Relaxed structures: IrSn

In IrSn, one Sn atom in 18 was replaced by Ge, As or Cd. All runs used one cell of 36 atoms, in which the atoms and the lattice relaxed.

IrSn (P-3m1), relaxed in HISS:
{"group": "P-3m1", "cell": {"a": 3.94, "c": 5.646}, "sites": [["Ir", "1a", 0, 0, 0], ["Ir", "1b", 0, 0, 0.5], ["Sn", "2d", "1/3", "2/3", 0.2501]]}

Ge substituting for Sn in IrSn (P-3m1), 1 in 18, relaxed in r2SCAN:
{"group": "R3m", "cell": {"a": 11.889, "c": 16.925}, "sites": [["Ge", "3a", 0, 0, 0.9768], ["Ir", "9b", 0.1005, 0.201, 0.8907], ["Ir", "9b", 0.1029, 0.2057, 0.0566], ["Ir", "9b", 0.108, 0.554, 0.8895], ["Ir", "9b", 0.1102, 0.2205, 0.387], ["Ir", "9b", 0.1109, 0.2219, 0.5551], ["Ir", "9b", 0.111, 0.5555, 0.3878], ["Sn", "3a", 0, 0, 0.3023], ["Sn", "3a", 0, 0, 0.6377], ["Sn", "9b", 0.2175, 0.4349, 0.8123], ["Sn", "9b", 0.2203, 0.4407, 0.4682], ["Sn", "9b", 0.2207, 0.4413, 0.136], ["Sn", "18c", 0.0018, 0.3286, 0.9723]]}

Ge substituting for Sn in IrSn (P-3m1), 1 in 18, relaxed in PBEsol:
{"group": "R3m", "cell": {"a": 11.863, "c": 16.81}, "sites": [["Ge", "3a", 0, 0, 0.9768], ["Ir", "9b", 0.1003, 0.2006, 0.8906], ["Ir", "9b", 0.1027, 0.2055, 0.0569], ["Ir", "9b", 0.1076, 0.5538, 0.8895], ["Ir", "9b", 0.1101, 0.2203, 0.3869], ["Ir", "9b", 0.1108, 0.5554, 0.3878], ["Ir", "9b", 0.1109, 0.2218, 0.5551], ["Sn", "3a", 0, 0, 0.302], ["Sn", "3a", 0, 0, 0.6379], ["Sn", "9b", 0.2174, 0.4348, 0.8125], ["Sn", "9b", 0.2202, 0.4404, 0.4681], ["Sn", "9b", 0.2207, 0.4415, 0.1359], ["Sn", "18c", 0.0019, 0.3284, 0.9723]]}

Ge substituting for Sn in IrSn (P-3m1), 1 in 18, relaxed in HSE06:
{"group": "R3m", "cell": {"a": 11.803, "c": 16.972}, "sites": [["Ge", "3a", 0, 0, 0.9782], ["Ir", "9b", 0.0986, 0.1972, 0.8904], ["Ir", "9b", 0.1023, 0.2045, 0.0573], ["Ir", "9b", 0.1062, 0.5531, 0.8897], ["Ir", "9b", 0.1097, 0.2194, 0.3863], ["Ir", "9b", 0.1108, 0.2216, 0.5552], ["Ir", "9b", 0.1109, 0.5554, 0.3878], ["Sn", "3a", 0, 0, 0.3002], ["Sn", "3a", 0, 0, 0.6381], ["Sn", "9b", 0.2167, 0.4334, 0.8138], ["Sn", "9b", 0.2196, 0.4391, 0.4673], ["Sn", "9b", 0.2208, 0.4416, 0.1354], ["Sn", "18c", 0.0021, 0.3272, 0.9723]]}

As substituting for Sn in IrSn (P-3m1), 1 in 18, relaxed in r2SCAN:
{"group": "R3m", "cell": {"a": 11.899, "c": 16.889}, "sites": [["As", "3a", 0, 0, 0.9785], ["Ir", "9b", 0.0979, 0.1958, 0.8906], ["Ir", "9b", 0.1015, 0.203, 0.0573], ["Ir", "9b", 0.1062, 0.5531, 0.8892], ["Ir", "9b", 0.1095, 0.2189, 0.3861], ["Ir", "9b", 0.1103, 0.5551, 0.388], ["Ir", "9b", 0.111, 0.222, 0.5554], ["Sn", "3a", 0, 0, 0.2999], ["Sn", "3a", 0, 0, 0.6383], ["Sn", "9b", 0.2163, 0.4326, 0.8143], ["Sn", "9b", 0.2194, 0.4387, 0.4667], ["Sn", "9b", 0.2211, 0.4422, 0.1356], ["Sn", "18c", 0.0021, 0.3276, 0.9723]]}

As substituting for Sn in IrSn (P-3m1), 1 in 18, relaxed in PBEsol:
{"group": "R3m", "cell": {"a": 11.87, "c": 16.777}, "sites": [["As", "3a", 0, 0, 0.9792], ["Ir", "9b", 0.097, 0.1941, 0.8905], ["Ir", "9b", 0.1013, 0.2027, 0.0578], ["Ir", "9b", 0.1055, 0.5528, 0.8892], ["Ir", "9b", 0.1092, 0.2184, 0.3859], ["Ir", "9b", 0.11, 0.555, 0.3878], ["Ir", "9b", 0.111, 0.2221, 0.5554], ["Sn", "3a", 0, 0, 0.2991], ["Sn", "3a", 0, 0, 0.6384], ["Sn", "9b", 0.216, 0.432, 0.8148], ["Sn", "9b", 0.2191, 0.4383, 0.4663], ["Sn", "9b", 0.2213, 0.4425, 0.1356], ["Sn", "18c", 0.0024, 0.3273, 0.9723]]}

As substituting for Sn in IrSn (P-3m1), 1 in 18, relaxed in HSE06:
{"group": "R3m", "cell": {"a": 11.815, "c": 16.929}, "sites": [["As", "3a", 0, 0, 0.9801], ["Ir", "9b", 0.0956, 0.1913, 0.8905], ["Ir", "9b", 0.1008, 0.2016, 0.0578], ["Ir", "9b", 0.1046, 0.5523, 0.8893], ["Ir", "9b", 0.1088, 0.2176, 0.3855], ["Ir", "9b", 0.1104, 0.5552, 0.388], ["Ir", "9b", 0.1109, 0.2218, 0.5553], ["Sn", "3a", 0, 0, 0.2977], ["Sn", "3a", 0, 0, 0.6386], ["Sn", "9b", 0.2155, 0.4309, 0.8158], ["Sn", "9b", 0.2186, 0.4372, 0.4659], ["Sn", "9b", 0.2211, 0.4422, 0.1351], ["Sn", "18c", 0.0023, 0.3263, 0.9723]]}

Cd substituting for Sn in IrSn (P-3m1), 1 in 18, relaxed in r2SCAN:
{"group": "R3m", "cell": {"a": 11.951, "c": 16.948}, "sites": [["Cd", "3a", 0, 0, 0.9694], ["Ir", "9b", 0.1006, 0.5503, 0.555], ["Ir", "9b", 0.1047, 0.5523, 0.7211], ["Ir", "9b", 0.109, 0.5545, 0.0567], ["Ir", "9b", 0.1097, 0.2194, 0.2227], ["Ir", "9b", 0.1102, 0.2204, 0.7228], ["Ir", "9b", 0.1105, 0.221, 0.5549], ["Sn", "3a", 0, 0, 0.3085], ["Sn", "3a", 0, 0, 0.6393], ["Sn", "9b", 0.2184, 0.1092, 0.1352], ["Sn", "9b", 0.2197, 0.1099, 0.8092], ["Sn", "9b", 0.2214, 0.4428, 0.1391], ["Sn", "18c", 0.0027, 0.3354, 0.3055]]}

Cd substituting for Sn in IrSn (P-3m1), 1 in 18, relaxed in PBEsol:
{"group": "R3m", "cell": {"a": 11.928, "c": 16.818}, "sites": [["Cd", "3a", 0, 0, 0.9692], ["Ir", "9b", 0.101, 0.5505, 0.5553], ["Ir", "9b", 0.1054, 0.5527, 0.7207], ["Ir", "9b", 0.1089, 0.5545, 0.0567], ["Ir", "9b", 0.1096, 0.2193, 0.2226], ["Ir", "9b", 0.1101, 0.2202, 0.7229], ["Ir", "9b", 0.1103, 0.2207, 0.5549], ["Sn", "3a", 0, 0, 0.3086], ["Sn", "3a", 0, 0, 0.6393], ["Sn", "9b", 0.2185, 0.1092, 0.1352], ["Sn", "9b", 0.2197, 0.1098, 0.8093], ["Sn", "9b", 0.2212, 0.4424, 0.139], ["Sn", "18c", 0.003, 0.3356, 0.3055]]}

Cd substituting for Sn in IrSn (P-3m1), 1 in 18, relaxed in HSE06:
{"group": "R3m", "cell": {"a": 11.864, "c": 17.018}, "sites": [["Cd", "3a", 0, 0, 0.9686], ["Ir", "9b", 0.0989, 0.5495, 0.5545], ["Ir", "9b", 0.1041, 0.5521, 0.7213], ["Ir", "9b", 0.1086, 0.5543, 0.0569], ["Ir", "9b", 0.1095, 0.219, 0.2226], ["Ir", "9b", 0.1103, 0.2205, 0.7227], ["Ir", "9b", 0.1104, 0.2209, 0.555], ["Sn", "3a", 0, 0, 0.3092], ["Sn", "3a", 0, 0, 0.6395], ["Sn", "9b", 0.2178, 0.1089, 0.1348], ["Sn", "9b", 0.2192, 0.1096, 0.8095], ["Sn", "9b", 0.2214, 0.4428, 0.1392], ["Sn", "18c", 0.0028, 0.3353, 0.3055]]}

Cd substituting for Sn in IrSn (P-3m1), 1 in 18, relaxed in HISS:
{"group": "R3m", "cell": {"a": 11.798, "c": 17.003}, "sites": [["Cd", "3a", 0, 0, 0.968], ["Ir", "9b", 0.0981, 0.549, 0.5544], ["Ir", "9b", 0.1042, 0.5521, 0.7212], ["Ir", "9b", 0.1082, 0.5541, 0.057], ["Ir", "9b", 0.1094, 0.2188, 0.2227], ["Ir", "9b", 0.1102, 0.2205, 0.555], ["Ir", "9b", 0.1103, 0.2206, 0.7227], ["Sn", "3a", 0, 0, 0.3096], ["Sn", "3a", 0, 0, 0.6398], ["Sn", "9b", 0.2176, 0.1088, 0.1347], ["Sn", "9b", 0.2191, 0.1096, 0.8099], ["Sn", "9b", 0.2213, 0.4426, 0.1391], ["Sn", "18c", 0.003, 0.3354, 0.3054]]}
